Computed properties of InAl6P2As5 (Imm2)

This crystal was derived from GaAl6P2As5 (Imm2; itself made from AlAs by substitution) by replacing Ga by In.

r2SCAN: meta-GGA DFT (VASP), gave the structure
HSE06: hybrid DFT (VASP), at the r2SCAN geometry
PBEsol: plane-wave DFT (VASP), relaxed for itself
PET-OMAD-S: machine-learned potential, relaxed for itself

Computing times, on virtual CPUs of a shared Intel Xeon server
Method | k-points | One run
r2SCAN (VASP) | 6×6×6 | 2.9 min on 8 CPUs
PBEsol (VASP) | 6×6×6 | 2 min on 4 CPUs
LAK (VASP) | 6×6×6 | 40 min on 2 CPUs
HSE06 (VASP) | 4×4×4 | 14 min on 16 CPUs
PET-OMAD-S | n/a | under 1 s on 1 CPU
One run is the wall time to compute the 14-atom cell from scratch, at fixed geometry with those k-points, plus any analysis of its bands, orbitals and charges, which differs between methods.

The formation energy's elemental references include orthorhombic P.

data_InAl6P2As5
_symmetry_space_group_name_H-M 'Imm2'
_symmetry_Int_Tables_number 44
_cell_length_a 4.011
_cell_length_b 4.018
_cell_length_c 39.735
_cell_angle_alpha 90
_cell_angle_beta 90
_cell_angle_gamma 90
loop_
_atom_site_label
_atom_site_fract_x
_atom_site_fract_y
_atom_site_fract_z
Al1 0 0 0.0015
Al2 0 0 0.573
Al3 0 0 0.1444
Al4 0 0 0.7157
Al5 0 0 0.287
Al6 0 0 0.8534
P1 0.5 0 0.3202
P2 0 0.5 0.3859
In1 0 0 0.4249
As1 0.5 0 0.0373
As2 0 0.5 0.1087
As3 0.5 0 0.1801
As4 0 0.5 0.2514
As5 0.5 0 0.4665

In has 2 As at 2.60 and 2 P at 2.54 Å.

At 0 K, PET-OMAD-S finds no imaginary vibration in a supercell of 56 atoms.

Property | r2SCAN | HSE06 | PBEsol | PET-OMAD-S
Band gap (eV) | 1.66 | 1.99 | 1.21 | n/a
Formation energy (eV/atom) | −0.610 | n/a | −0.421 | −0.419
Volume per atom (Å³) | 22.87 | n/a | 22.87 | 22.85
Bulk modulus (GPa) | n/a | n/a | n/a | 69
Harmonic-mean hole mass (m_e) | 0.33 | n/a | 0.27 | n/a

In r2SCAN the gap is nearly direct; the valence edge is mainly As p.